In4V2O7 (P-3m1)

The starting structure is that of Tl4V2O7 (P-3m1), with Tl replaced by In.

VASP relaxed the atoms and the lattice in PBE+U, with PBE PAW potentials (O, V_pv, In_d), a 520 eV cutoff, Gaussian smearing of 0.05 eV, U = 3.25 eV on V d and 5×5×3 k-points along the computed cell's own vectors. r2SCAN was run once at that geometry, with no U, from the same starting spins. The spins are collinear and spin–orbit coupling is left out, so no moment has an orbital part. An atom's moment is the part within a sphere round it, so the atoms' moments needn't add up to the cell's.

Computing times, on virtual CPUs of a shared server
Method | k-points | Work | Runs | Total CPU time
PBE+U (VASP) | 5×5×3 | 1 cell of 13 atoms, relaxed | 8 | 4.1 h
r2SCAN (VASP) | 5×5×3 | 1 cell of 13 atoms, fixed geometry | 1 | 17 min
A total includes any relaxation, mostly from another method's geometry, and further runs for band edges, spin states, other properties or references, whose cells and meshes can differ.

A machine-learned potential finds that the relaxed structure, once disturbed, distorts and gains about 12 meV per atom or more. The PBE+U formation energy is against the pure elements, each relaxed by the same method but with no U on V. It includes the fitted corrections of Wang et al. (2021) that the Materials Project uses: −0.687 eV for each O and −1.700 eV for each V. In a test on known compounds, such values lay typically 0.05 eV per atom from measured enthalpies, and over 0.18 in one case of ten. It doesn't show whether the crystal is stable against other compounds.

The crystal is trigonal, P-3m1 (No. 164), with a = 5.967 Å, c = 7.818 Å. These and the sites are of the conventional cell, and the computed one has 13 atoms.

Element | Site | Position | Spin moment in PBE+U (μB) | Spin moment in r2SCAN (μB)
O | 6i | 0.3191, 0.1595, 0.1996 | 0.00 | 0.00
O | 1b | 0, 0, 1/2 | 0.00 | 0.00
V | 2c | 0, 0, 0.2680 | 0.00 | 0.00
In | 2d | 1/3, 2/3, 0.0794 | 0.00 | 0.00
In | 2d | 2/3, 1/3, 0.3970 | 0.00 | 0.00

Net spin moment of the 13-atom cell: PBE+U gives 0.00 μB, r2SCAN gives 0.00 μB
Formation energy: PBE+U gives −1.783 eV/atom
Volume: PBE+U gives 18.54 Å³ per atom

In PBE+U the state given has no atom with a moment of 0.1 μB or more, and a gap at the computed k-points. Its spins started with sizes of 3 μB on V. The crystal was first relaxed from a start with parallel spins, and two other patterns of signs were then tried at that geometry. Both ended with much the same moments as the first. An order that wasn't tried may lie lower. The relaxation kept the symmetry of the atoms and their starting spins. Any distortions of under 0.02 Å were then averaged out.